Crystal record: SrPd2Au (R-3m)

SrPd2Au was derived from BaPd2Au (R-3m) by replacing Ba by Sr.

How was it computed?
r2SCAN: meta-GGA DFT, gave the structure
PBEsol: plane-wave DFT, relaxed for itself

Computing times, on virtual CPUs of a shared AMD EPYC server
Method | k-points | One run
r2SCAN | 11×11×11 | 82 s on 1 CPU
PBEsol | 11×11×11 | 49 s on 1 CPU
One run is the wall time to compute the 4-atom cell from scratch, at fixed geometry with those k-points, plus any analysis of its bands, orbitals and charges, which differs between methods.

The plasma energy is the unscreened one, from the bands' slopes on the Fermi surface, which was sampled on a fine grid of its own, and not on the k-mesh. It is not the plasmon's energy, which is shifted by transitions between bands. Among metals that have been measured, Drude fits to optical data mostly come within 10% of such values for simple and noble metals. They are up to about 40% lower for transition metals and their compounds, and lower still for strongly correlated ones. The mean over directions is a root mean square, and can be far from the value in any one direction: here the values in the basal plane and along c differ by a factor of up to 2.0. Spin-orbit coupling can matter with Au: in tests on metals with 5d elements, it lowered the plasma energy by 5% typically and 17% at most. The resistivity is only the part that phonons cause in a perfect, ordered crystal, by the Boltzmann equation with harmonic phonons and no thermal expansion. In tests, half of 74 compounds measured 1.1 to 2 times r2SCAN's value, or 1.2 to 2.1 times PBEsol's, in part from their defects. A quarter measured more, carbides often several times as much, and a few about a third less than was computed. Spin-orbit coupling is left out, and can matter with Au: in tests with Ta, W, Re, Ir and Pt, leaving it out put the resistivity 4 to 36% low. The mean over directions is the inverse of the mean conductivity, and is near a polycrystal's value.

Where are the atoms?
{"space_group": "R-3m (No. 166, hexagonal axes)", "abc_angstrom": [4.617, 4.617, 14.834], "angles": [90, 90, 120], "sites": [["Pd", "6c", 0, 0, 0.1951], ["Sr", "3a", 0, 0, 0], ["Au", "3b", 0, 0, 0.5]]}

What does the calculation predict?
Property | r2SCAN | PBEsol
Formation energy (eV/atom) | −0.547 | −0.463
Volume per atom (Å³) | 22.82 | 22.28
Resistivity from phonons at 300 K (mean over directions), in μΩ cm | 10.1 | 9.8
Drude plasma energy (mean over directions), in eV | 5.57 | 5.48

It has no band gap in r2SCAN.

What is known of its stability?
At 0 K, r2SCAN finds no imaginary vibration in a supercell of 256 atoms.